Relaxed structures: Ba2Ag2PBi

Biaxial strain was applied to Ba2Ag2PBi in the (11-20) plane. Positive strain is tensile. The atoms and the rest of the lattice relaxed, so that the only stress is the imposed one.

Ba2Ag2PBi (P-6m2), -1.5% biaxial strain in the (11-20) plane, relaxed in PBEsol:
{"group": "Amm2", "cell": {"a": 8.82, "b": 4.76, "c": 8.032}, "sites": [["Ag", "2a", 0, 0, 0.6698], ["Ag", "2b", 0.5, 0, 0.3346], ["Ba", "4c", 0.2667, 0, 0.9986], ["Bi", "2a", 0, 0, 0.3329], ["P", "2b", 0.5, 0, 0.6656]]}

Ba2Ag2PBi (P-6m2), -0.75% biaxial strain in the (11-20) plane, relaxed in PBEsol:
{"group": "Amm2", "cell": {"a": 8.887, "b": 4.734, "c": 8.094}, "sites": [["Ag", "2a", 0, 0, 0.6682], ["Ag", "2b", 0.5, 0, 0.3341], ["Ba", "4c", 0.2666, 0, 0.9993], ["Bi", "2a", 0, 0, 0.3331], ["P", "2b", 0.5, 0, 0.6661]]}

Ba2Ag2PBi (P-6m2), +0.75% biaxial strain in the (11-20) plane, relaxed in PBEsol:
{"group": "Amm2", "cell": {"a": 9.022, "b": 4.683, "c": 8.216}, "sites": [["Ag", "2a", 0, 0, 0.3348], ["Ag", "2b", 0.5, 0, 0.6677], ["Ba", "4c", 0.2666, 0, 0.9993], ["Bi", "2a", 0, 0, 0.6663], ["P", "2b", 0.5, 0, 0.3326]]}

Ba2Ag2PBi (P-6m2), +1.5% biaxial strain in the (11-20) plane, relaxed in PBEsol:
{"group": "Amm2", "cell": {"a": 9.089, "b": 4.657, "c": 8.277}, "sites": [["Ag", "2a", 0, 0, 0.3362], ["Ag", "2b", 0.5, 0, 0.6692], ["Ba", "4c", 0.2667, 0, 0.9985], ["Bi", "2a", 0, 0, 0.6659], ["P", "2b", 0.5, 0, 0.3317]]}

Ba2Ag2PBi (P-6m2), +1.5% biaxial strain in the (11-20) plane, other dimensions held, relaxed in PBEsol:
{"group": "Amm2", "cell": {"a": 9.089, "b": 4.708, "c": 8.277}, "sites": [["Ag", "2a", 0, 0, 0.3349], ["Ag", "2b", 0.5, 0, 0.6683], ["Ba", "4c", 0.2666, 0, 0.9991], ["Bi", "2a", 0, 0, 0.6662], ["P", "2b", 0.5, 0, 0.3323]]}
